Relaxed structures: CsRb3P2Br10

Hydrostatic pressure was applied to CsRb3P2Br10. The atoms and the lattice relaxed at each pressure.

CsRb3P2Br10 (Pmm2), relaxed in HSE06:
{"group": "Pmm2", "cell": {"a": 7.954, "b": 7.984, "c": 9.553}, "sites": [["Br", "1a", 0, 0, 0.9918], ["Br", "1d", 0.5, 0.5, 0.4998], ["Br", "4i", 0.2299, 0.2262, 0.7421], ["Br", "4i", 0.2727, 0.2702, 0.2522], ["Cs", "1b", 0, 0.5, 0.9967], ["P", "1a", 0, 0, 0.7566], ["P", "1d", 0.5, 0.5, 0.2656], ["Rb", "1b", 0, 0.5, 0.4972], ["Rb", "1c", 0.5, 0, 0.4968], ["Rb", "1c", 0.5, 0, 0.9978]]}

CsRb3P2Br10 (Pmm2), relaxed in r2SCAN+D3(BJ):
{"group": "Pmm2", "cell": {"a": 7.753, "b": 7.789, "c": 9.375}, "sites": [["Br", "1a", 0, 0, 0.9969], ["Br", "1d", 0.5, 0.5, 0.5039], ["Br", "4i", 0.2376, 0.2329, 0.7411], ["Br", "4i", 0.2656, 0.2623, 0.2518], ["Cs", "1b", 0, 0.5, 0.996], ["P", "1a", 0, 0, 0.7564], ["P", "1d", 0.5, 0.5, 0.2649], ["Rb", "1b", 0, 0.5, 0.4968], ["Rb", "1c", 0.5, 0, 0.496], ["Rb", "1c", 0.5, 0, 0.9971]]}

CsRb3P2Br10 (Pmm2), at 0.5 GPa, relaxed in HSE06:
{"group": "Pmm2", "cell": {"a": 7.821, "b": 7.855, "c": 9.425}, "sites": [["Br", "1a", 0, 0, 0.9937], ["Br", "1d", 0.5, 0.5, 0.5011], ["Br", "4i", 0.2334, 0.2293, 0.7421], ["Br", "4i", 0.2694, 0.2667, 0.2522], ["Cs", "1b", 0, 0.5, 0.9965], ["P", "1a", 0, 0, 0.7556], ["P", "1d", 0.5, 0.5, 0.2642], ["Rb", "1b", 0, 0.5, 0.4972], ["Rb", "1c", 0.5, 0, 0.4965], ["Rb", "1c", 0.5, 0, 0.9976]]}

CsRb3P2Br10 (Pmm2), at 0.5 GPa, relaxed in PBEsol:
{"group": "Pmm2", "cell": {"a": 7.618, "b": 7.647, "c": 9.279}, "sites": [["Br", "1a", 0, 0, 0.0004], ["Br", "1d", 0.5, 0.5, 0.5063], ["Br", "4i", 0.2388, 0.2346, 0.7414], ["Br", "4i", 0.2641, 0.261, 0.2509], ["Cs", "1b", 0, 0.5, 0.9955], ["P", "1a", 0, 0, 0.7567], ["P", "1d", 0.5, 0.5, 0.2639], ["Rb", "1b", 0, 0.5, 0.4961], ["Rb", "1c", 0.5, 0, 0.4954], ["Rb", "1c", 0.5, 0, 0.9964]]}

CsRb3P2Br10 (Pmm2), at 0.5 GPa, relaxed in r2SCAN:
{"group": "Pmm2", "cell": {"a": 7.745, "b": 7.781, "c": 9.378}, "sites": [["Br", "1a", 0, 0, 0.9969], ["Br", "1d", 0.5, 0.5, 0.5036], ["Br", "4i", 0.2377, 0.2331, 0.7412], ["Br", "4i", 0.2655, 0.2621, 0.2518], ["Cs", "1b", 0, 0.5, 0.9961], ["P", "1a", 0, 0, 0.7564], ["P", "1d", 0.5, 0.5, 0.2647], ["Rb", "1b", 0, 0.5, 0.4968], ["Rb", "1c", 0.5, 0, 0.496], ["Rb", "1c", 0.5, 0, 0.9972]]}

CsRb3P2Br10 (Pmm2), at 0.5 GPa, relaxed in r2SCAN+D3(BJ):
{"group": "Pmm2", "cell": {"a": 7.657, "b": 7.696, "c": 9.286}, "sites": [["Br", "1a", 0, 0, 0.9976], ["Br", "1d", 0.5, 0.5, 0.5041], ["Br", "4i", 0.2401, 0.2351, 0.7413], ["Br", "4i", 0.2633, 0.2597, 0.252], ["Cs", "1b", 0, 0.5, 0.9961], ["P", "1a", 0, 0, 0.7551], ["P", "1d", 0.5, 0.5, 0.2632], ["Rb", "1b", 0, 0.5, 0.4969], ["Rb", "1c", 0.5, 0, 0.4961], ["Rb", "1c", 0.5, 0, 0.9973]]}

CsRb3P2Br10 (Pmm2), at 1 GPa, relaxed in HSE06:
{"group": "Pmm2", "cell": {"a": 7.715, "b": 7.752, "c": 9.327}, "sites": [["Br", "1a", 0, 0, 0.9948], ["Br", "1d", 0.5, 0.5, 0.5017], ["Br", "4i", 0.2363, 0.2318, 0.7423], ["Br", "4i", 0.2668, 0.2638, 0.2523], ["Cs", "1b", 0, 0.5, 0.9964], ["P", "1a", 0, 0, 0.7545], ["P", "1d", 0.5, 0.5, 0.2627], ["Rb", "1b", 0, 0.5, 0.4973], ["Rb", "1c", 0.5, 0, 0.4964], ["Rb", "1c", 0.5, 0, 0.9976]]}

CsRb3P2Br10 (Pmm2), at 1 GPa, relaxed in PBEsol:
{"group": "Pmm2", "cell": {"a": 7.525, "b": 7.557, "c": 9.2}, "sites": [["Br", "1a", 0, 0, 0.0009], ["Br", "1d", 0.5, 0.5, 0.5065], ["Br", "4i", 0.2413, 0.2369, 0.7416], ["Br", "4i", 0.2618, 0.2585, 0.2511], ["Cs", "1b", 0, 0.5, 0.9955], ["P", "1a", 0, 0, 0.7555], ["P", "1d", 0.5, 0.5, 0.2624], ["Rb", "1b", 0, 0.5, 0.4962], ["Rb", "1c", 0.5, 0, 0.4955], ["Rb", "1c", 0.5, 0, 0.9964]]}

CsRb3P2Br10 (Pmm2), at 1 GPa, relaxed in r2SCAN:
{"group": "Pmm2", "cell": {"a": 7.656, "b": 7.695, "c": 9.294}, "sites": [["Br", "1a", 0, 0, 0.9975], ["Br", "1d", 0.5, 0.5, 0.5039], ["Br", "4i", 0.2401, 0.2351, 0.7414], ["Br", "4i", 0.2633, 0.2598, 0.252], ["Cs", "1b", 0, 0.5, 0.9961], ["P", "1a", 0, 0, 0.7553], ["P", "1d", 0.5, 0.5, 0.2632], ["Rb", "1b", 0, 0.5, 0.4969], ["Rb", "1c", 0.5, 0, 0.496], ["Rb", "1c", 0.5, 0, 0.9972]]}

CsRb3P2Br10 (Pmm2), at 1 GPa, relaxed in r2SCAN+D3(BJ):
{"group": "Pmm2", "cell": {"a": 7.577, "b": 7.619, "c": 9.211}, "sites": [["Br", "1a", 0, 0, 0.9981], ["Br", "1d", 0.5, 0.5, 0.5041], ["Br", "4i", 0.2421, 0.2369, 0.7416], ["Br", "4i", 0.2614, 0.2576, 0.2522], ["Cs", "1b", 0, 0.5, 0.9962], ["P", "1a", 0, 0, 0.7539], ["P", "1d", 0.5, 0.5, 0.2617], ["Rb", "1b", 0, 0.5, 0.4971], ["Rb", "1c", 0.5, 0, 0.4961], ["Rb", "1c", 0.5, 0, 0.9973]]}

CsRb3P2Br10 (Pmm2), at 1.5 GPa, relaxed in HSE06:
{"group": "Pmm2", "cell": {"a": 7.627, "b": 7.667, "c": 9.248}, "sites": [["Br", "1a", 0, 0, 0.9956], ["Br", "1d", 0.5, 0.5, 0.5021], ["Br", "4i", 0.2386, 0.2338, 0.7424], ["Br", "4i", 0.2647, 0.2615, 0.2524], ["Cs", "1b", 0, 0.5, 0.9964], ["P", "1a", 0, 0, 0.7535], ["P", "1d", 0.5, 0.5, 0.2614], ["Rb", "1b", 0, 0.5, 0.4974], ["Rb", "1c", 0.5, 0, 0.4964], ["Rb", "1c", 0.5, 0, 0.9977]]}

CsRb3P2Br10 (Pmm2), at 1.5 GPa, relaxed in PBEsol:
{"group": "Pmm2", "cell": {"a": 7.449, "b": 7.483, "c": 9.136}, "sites": [["Br", "1a", 0, 0, 0.0012], ["Br", "1d", 0.5, 0.5, 0.5062], ["Br", "4i", 0.2434, 0.2387, 0.7418], ["Br", "4i", 0.2599, 0.2563, 0.2514], ["Cs", "1b", 0, 0.5, 0.9957], ["P", "1a", 0, 0, 0.7543], ["P", "1d", 0.5, 0.5, 0.2608], ["Rb", "1b", 0, 0.5, 0.4964], ["Rb", "1c", 0.5, 0, 0.4956], ["Rb", "1c", 0.5, 0, 0.9966]]}

CsRb3P2Br10 (Pmm2), at 1.5 GPa, relaxed in r2SCAN:
{"group": "Pmm2", "cell": {"a": 7.58, "b": 7.621, "c": 9.224}, "sites": [["Br", "1a", 0, 0, 0.9979], ["Br", "1d", 0.5, 0.5, 0.5039], ["Br", "4i", 0.242, 0.2368, 0.7416], ["Br", "4i", 0.2615, 0.2578, 0.2522], ["Cs", "1b", 0, 0.5, 0.9962], ["P", "1a", 0, 0, 0.7541], ["P", "1d", 0.5, 0.5, 0.2617], ["Rb", "1b", 0, 0.5, 0.4971], ["Rb", "1c", 0.5, 0, 0.4961], ["Rb", "1c", 0.5, 0, 0.9973]]}

CsRb3P2Br10 (Pmm2), at 1.5 GPa, relaxed in r2SCAN+D3(BJ):
{"group": "Pmm2", "cell": {"a": 7.508, "b": 7.552, "c": 9.147}, "sites": [["Br", "1a", 0, 0, 0.9983], ["Br", "1d", 0.5, 0.5, 0.504], ["Br", "4i", 0.2439, 0.2384, 0.7418], ["Br", "4i", 0.2598, 0.2558, 0.2525], ["Cs", "1b", 0, 0.5, 0.9964], ["P", "1a", 0, 0, 0.7527], ["P", "1d", 0.5, 0.5, 0.2601], ["Rb", "1b", 0, 0.5, 0.4973], ["Rb", "1c", 0.5, 0, 0.4962], ["Rb", "1c", 0.5, 0, 0.9975]]}
